Relaxed structures: In3GaAl2P6

One point defect at a time was put into In3GaAl2P6: P-on-Al antisite (site 2 of 2); P vacancy (site 5 of 6); Cu interstitial. The perfect cell has 36 atoms. Its lattice was held, and the atoms relaxed.

In3GaAl2P6 (Cm), relaxed in r2SCAN+D3(BJ)-ATM:
{"group": "Cm", "cell": {"a": 17.484, "b": 4.001, "c": 8.009, "beta": 103.26}, "sites": [["Al", "2a", 0.3365, 0, 0.1639], ["Al", "2a", 0.496, 0.5, 0.9977], ["Ga", "2a", 0.3343, 0, 0.6722], ["In", "2a", 0.1676, 0.5, 0.8381], ["In", "2a", 0.17, 0.5, 0.3303], ["In", "2a", 0.4961, 0.5, 0.4979], ["P", "2a", 0.0779, 0, 0.8015], ["P", "2a", 0.079, 0, 0.2767], ["P", "2a", 0.2571, 0.5, 0.6314], ["P", "2a", 0.2616, 0.5, 0.1277], ["P", "2a", 0.4067, 0, 0.4546], ["P", "2a", 0.4172, 0, 0.958]]}

A neutral P-on-Al antisite (site 2 of 2) in In3GaAl2P6 (Cm), 36-atom cell, relaxed in r2SCAN:
36
Lattice="1.846 -4.0136 -7.8202 8.7783 2.0068 0.0023 -1.846 -8.0271 7.8202" pbc="T T T"
P 7.466 -4.014 -6.347
P 2.657 -4.04 -5.692
In 4.167 -6.006 -5.193
In 4.153 -2.05 -5.197
P 8.016 -4.015 -4.145
In 9.624 -6.009 -3.929
In 9.606 -2.011 -3.924
P 5.182 -6.037 -2.864
P 5.183 -1.994 -2.87
Ga 6.479 -8.029 -2.577
Ga 6.392 -4.014 -2.439
P 1.794 -4.02 -1.569
P 1.744 -8.05 -1.544
In 3.244 -6.043 -1.252
In 3.258 -1.956 -1.235
P 7.553 0.001 -0.59
P 7.403 -8.042 -0.363
P 7.407 -3.996 -0.271
Al 8.731 -1.965 -0.089
Al 8.703 -6.029 -0.02
P 4.363 -6.015 1.008
P 4.342 -10.134 1.088
P 4.348 -1.911 1.096
Al 5.626 -8.06 1.24
Al 5.621 -3.982 1.325
P 0.886 -8.026 2.148
P 0.842 -3.993 2.131
In 2.355 -5.997 2.571
P 6.328 -8.024 3.466
P 6.313 -4.014 3.574
In 7.806 -6.027 3.878
P 3.368 -6.016 4.908
Ga 4.679 -8.023 5.159
P -0.081 -7.996 6.243
In 1.458 -6.048 6.558
Al 6.867 -6.051 7.722

A neutral P-on-Al antisite (site 2 of 2) in In3GaAl2P6 (Cm), 36-atom cell, relaxed in PBEsol:
36
Lattice="1.8404 -4.0038 -7.7983 8.7362 2.0019 -0.0014 -1.8404 -8.0075 7.7983" pbc="T T T"
P 7.467 -4.003 -6.394
P 2.657 -4.028 -5.666
In 4.174 -5.984 -5.187
In 4.158 -2.049 -5.194
P 7.993 -4.007 -4.149
In 9.579 -5.989 -3.921
In 9.56 -2.014 -3.915
P 5.16 -6.017 -2.857
P 5.164 -1.995 -2.869
Ga 6.444 -8.009 -2.569
Ga 6.379 -4.007 -2.436
P 1.772 -4.001 -1.562
P 1.738 -8.028 -1.544
In 3.222 -6.021 -1.252
In 3.245 -1.96 -1.239
P 7.449 0.001 -0.536
P 7.367 -8.019 -0.362
P 7.375 -3.99 -0.266
Al 8.682 -1.965 -0.073
Al 8.665 -6.015 -0.019
P 4.336 -5.999 1.001
P 4.334 -10.102 1.057
P 4.343 -1.914 1.066
Al 5.59 -8.035 1.234
Al 5.588 -3.977 1.318
P 0.89 -8.014 2.149
P 0.849 -3.977 2.137
In 2.341 -5.983 2.562
P 6.294 -8.006 3.465
P 6.281 -4.003 3.566
In 7.766 -6.011 3.861
P 3.34 -6.001 4.893
Ga 4.637 -8.003 5.142
P -0.094 -7.989 6.228
In 1.433 -6.032 6.537
Al 6.822 -6.031 7.715

A neutral P-on-Al antisite (site 2 of 2) in In3GaAl2P6 (Cm), 36-atom cell, relaxed in r2SCAN+D3(BJ)-ATM:
36
Lattice="1.8389 -4.0013 -7.7954 8.7421 2.0006 0.0017 -1.8389 -8.0025 7.7954" pbc="T T T"
P 7.451 -4.001 -6.321
P 2.641 -4.03 -5.678
In 4.155 -5.983 -5.179
In 4.137 -2.05 -5.184
P 7.981 -4.003 -4.12
In 9.587 -5.988 -3.915
In 9.566 -2.007 -3.909
P 5.159 -6.018 -2.855
P 5.161 -1.989 -2.864
Ga 6.451 -8.004 -2.571
Ga 6.362 -4.002 -2.423
P 1.787 -4.004 -1.56
P 1.739 -8.028 -1.537
In 3.229 -6.024 -1.247
In 3.248 -1.947 -1.229
P 7.505 0.001 -0.592
P 7.371 -8.017 -0.365
P 7.377 -3.984 -0.266
Al 8.689 -1.955 -0.09
Al 8.665 -6.012 -0.02
P 4.347 -5.995 1.005
P 4.332 -10.112 1.084
P 4.341 -1.897 1.092
Al 5.602 -8.037 1.231
Al 5.599 -3.968 1.322
P 0.886 -8.004 2.139
P 0.838 -3.976 2.122
In 2.342 -5.976 2.56
P 6.303 -8 3.449
P 6.289 -4.001 3.564
In 7.776 -6.01 3.864
P 3.353 -5.997 4.888
Ga 4.656 -7.999 5.133
P -0.084 -7.972 6.225
In 1.454 -6.033 6.539
Al 6.83 -6.035 7.695

A neutral P vacancy (site 5 of 6) in In3GaAl2P6 (Cm), 36-atom cell, relaxed in r2SCAN:
35
Lattice="1.846 -4.0136 -7.8202 8.7783 2.0068 0.0023 -1.846 -8.0271 7.8202" pbc="T T T"
P 2.717 -3.997 -5.63
In 4.143 -1.986 -4.842
P 8.029 -4.025 -4.228
In 9.591 -6.007 -3.922
In 9.609 -2.086 -3.91
P 5.142 -6.065 -2.954
Ga 6.457 -8.003 -2.553
Ga 6.343 -4.052 -2.478
In 3.653 -2.13 -1.794
P 1.81 -3.974 -1.589
P 1.707 -8.075 -1.55
In 3.205 -6.058 -1.3
In 3.179 -10.092 -1.125
P 7.387 -8.06 -0.314
P 7.429 -4.019 -0.308
P 7.41 0.016 -0.282
Al 8.769 -2.006 -0.053
Al 8.697 -6.047 -0.007
P 4.365 -2.008 0.761
P 4.348 -6.015 0.976
P 4.245 -10.032 1.192
Al 5.561 -8.039 1.303
Al 5.6 -3.99 1.258
Al 5.542 0 1.297
P 0.857 -8.032 2.175
P 0.853 -4 2.156
In 2.403 -2.001 2.432
In 2.353 -6.018 2.565
P 6.317 -8.032 3.574
P 6.259 -4.009 3.551
In 7.811 -5.961 3.935
P 3.268 -5.977 4.984
Ga 4.839 -7.65 5.324
P -0.004 -8.172 6.262
Al -1.824 -8.023 7.796

A neutral P vacancy (site 5 of 6) in In3GaAl2P6 (Cm), 36-atom cell, relaxed in PBEsol:
35
Lattice="1.8404 -4.0038 -7.7983 8.7362 2.0019 -0.0014 -1.8404 -8.0075 7.7983" pbc="T T T"
P 2.709 -3.981 -5.612
In 4.135 -1.981 -4.832
P 7.982 -4.009 -4.207
In 9.54 -5.99 -3.911
In 9.566 -2.079 -3.902
P 5.113 -6.045 -2.952
Ga 6.423 -7.984 -2.546
Ga 6.296 -4.029 -2.47
In 3.674 -2.128 -1.796
P 1.818 -3.948 -1.589
P 1.701 -8.056 -1.547
In 3.186 -6.041 -1.299
In 3.16 -10.072 -1.126
P 7.354 -8.044 -0.32
P 7.395 -4.002 -0.315
P 7.373 0.015 -0.285
Al 8.732 -1.994 -0.06
Al 8.653 -6.033 -0.01
P 4.339 -2.002 0.755
P 4.325 -5.998 0.969
P 4.22 -10.007 1.187
Al 5.536 -8.02 1.294
Al 5.574 -3.977 1.254
Al 5.517 0 1.294
P 0.855 -8.015 2.176
P 0.844 -3.988 2.156
In 2.387 -1.995 2.422
In 2.338 -6 2.558
P 6.229 -4.002 3.545
P 6.285 -8.015 3.561
In 7.77 -5.953 3.929
P 3.241 -5.956 4.967
Ga 4.782 -7.662 5.301
P 0.017 -8.176 6.242
Al -1.812 -8.009 7.765

A neutral P vacancy (site 5 of 6) in In3GaAl2P6 (Cm), 36-atom cell, relaxed in r2SCAN+D3(BJ)-ATM:
35
Lattice="1.8389 -4.0013 -7.7954 8.7421 2.0006 0.0017 -1.8389 -8.0025 7.7954" pbc="T T T"
P 2.708 -3.98 -5.612
In 4.134 -1.975 -4.826
P 7.987 -4.009 -4.209
In 9.547 -5.986 -3.909
In 9.571 -2.08 -3.897
P 5.12 -6.045 -2.946
Ga 6.428 -7.978 -2.544
Ga 6.303 -4.028 -2.466
In 3.665 -2.131 -1.795
P 1.809 -3.955 -1.583
P 1.698 -8.053 -1.545
In 3.19 -6.041 -1.297
In 3.162 -10.065 -1.122
P 7.357 -8.038 -0.315
P 7.399 -4.004 -0.309
P 7.377 0.015 -0.282
Al 8.734 -1.997 -0.055
Al 8.658 -6.029 -0.009
P 4.349 -2.001 0.757
P 4.331 -5.996 0.972
P 4.228 -10 1.187
Al 5.539 -8.014 1.297
Al 5.578 -3.977 1.255
Al 5.519 0 1.295
P 0.845 -3.984 2.15
P 0.852 -8.007 2.167
In 2.393 -1.994 2.423
In 2.341 -5.997 2.557
P 6.232 -3.999 3.542
P 6.287 -8.01 3.562
In 7.779 -5.946 3.926
P 3.25 -5.957 4.968
Ga 4.811 -7.633 5.306
P 0.006 -8.161 6.244
Al -1.814 -8.001 7.768

A neutral Cu interstitial in In3GaAl2P6 (Cm), 36-atom cell, relaxed in r2SCAN:
37
Lattice="1.846 -4.0136 -7.8202 8.7783 2.0068 0.0023 -1.846 -8.0271 7.8202" pbc="T T T"
P 2.734 -3.965 -5.705
P 8.149 -3.943 -4.361
In 9.65 -1.958 -3.978
In 9.627 -5.917 -3.927
P 5.205 -5.975 -2.939
P 5.192 -1.944 -2.939
Ga 6.461 -3.958 -2.686
Ga 6.487 -7.974 -2.581
P 1.751 -7.966 -1.578
P 1.74 -3.965 -1.603
In 3.25 -9.98 -1.319
In 3.26 -5.957 -1.323
In 3.253 -1.966 -1.316
P 7.419 -7.974 -0.355
P 7.4 -3.958 -0.412
P 7.416 0.057 -0.396
Al 8.722 -9.984 -0.055
Al 8.713 -5.969 -0.066
Al 8.713 -1.947 -0.08
P 4.372 -9.977 0.939
P 4.389 -5.964 0.934
P 4.381 -1.951 0.939
Al 5.622 -7.976 1.229
Al 5.625 -3.953 1.223
Al 5.624 0.057 1.198
Cu 8.273 -3.951 1.849
P 0.874 -7.958 2.122
P 0.87 -3.967 2.113
In 2.403 -9.998 2.535
In 2.413 -1.943 2.538
In 2.448 -5.959 2.551
P 6.299 -7.99 3.5
P 6.325 -3.96 3.502
In 7.785 -6.012 3.899
P 3.366 -5.967 4.907
Ga 4.636 -7.981 5.203
P -0.095 -7.978 6.245

A neutral Cu interstitial in In3GaAl2P6 (Cm), 36-atom cell, relaxed in PBEsol:
37
Lattice="1.8404 -4.0038 -7.7983 8.7362 2.0019 -0.0014 -1.8404 -8.0075 7.7983" pbc="T T T"
P 2.724 -3.955 -5.686
P 8.111 -3.934 -4.346
In 9.606 -1.953 -3.968
In 9.585 -5.904 -3.919
P 5.182 -5.961 -2.934
P 5.167 -1.938 -2.931
Ga 6.426 -3.948 -2.681
Ga 6.456 -7.955 -2.579
P 1.749 -7.946 -1.576
P 1.736 -3.957 -1.6
In 3.236 -9.955 -1.316
In 3.246 -5.943 -1.322
In 3.236 -1.962 -1.314
P 7.385 -7.954 -0.364
P 7.362 -3.947 -0.42
P 7.381 0.058 -0.403
Al 8.679 -9.959 -0.059
Al 8.67 -5.951 -0.069
Al 8.669 -1.944 -0.081
P 4.348 -9.953 0.936
P 4.363 -5.951 0.929
P 4.355 -1.945 0.935
Al 5.596 -7.956 1.221
Al 5.594 -3.944 1.214
Al 5.598 0.057 1.191
Cu 8.233 -3.943 1.848
P 0.873 -7.941 2.119
P 0.867 -3.956 2.111
In 2.391 -9.976 2.528
In 2.431 -5.944 2.543
In 2.4 -1.935 2.532
P 6.268 -7.971 3.49
P 6.295 -3.951 3.489
In 7.749 -5.998 3.883
P 3.347 -5.952 4.889
Ga 4.609 -7.96 5.185
P -0.091 -7.958 6.225

A neutral Cu interstitial in In3GaAl2P6 (Cm), 36-atom cell, relaxed in r2SCAN+D3(BJ)-ATM:
37
Lattice="1.8389 -4.0013 -7.7954 8.7421 2.0006 0.0017 -1.8389 -8.0025 7.7954" pbc="T T T"
P 2.723 -3.953 -5.688
P 8.114 -3.931 -4.348
In 9.611 -1.952 -3.965
In 9.588 -5.898 -3.914
P 5.185 -5.957 -2.93
P 5.171 -1.938 -2.929
Ga 6.434 -3.946 -2.679
Ga 6.461 -7.949 -2.572
P 1.744 -7.941 -1.572
P 1.732 -3.954 -1.597
In 3.236 -9.949 -1.315
In 3.247 -5.939 -1.319
In 3.239 -1.961 -1.312
P 7.39 -7.95 -0.355
P 7.368 -3.946 -0.416
P 7.386 0.057 -0.396
Al 8.685 -9.953 -0.055
Al 8.675 -5.949 -0.067
Al 8.675 -1.942 -0.08
P 4.355 -9.946 0.935
P 4.372 -5.945 0.93
P 4.364 -1.946 0.935
Al 5.599 -7.951 1.224
Al 5.601 -3.941 1.218
Al 5.6 0.057 1.193
Cu 8.237 -3.938 1.845
P 0.872 -7.936 2.115
P 0.868 -3.953 2.106
In 2.394 -9.968 2.527
In 2.439 -5.94 2.543
In 2.405 -1.936 2.531
P 6.271 -7.966 3.489
P 6.297 -3.948 3.491
In 7.753 -5.995 3.887
P 3.353 -5.948 4.891
Ga 4.617 -7.956 5.187
P -0.094 -7.954 6.226
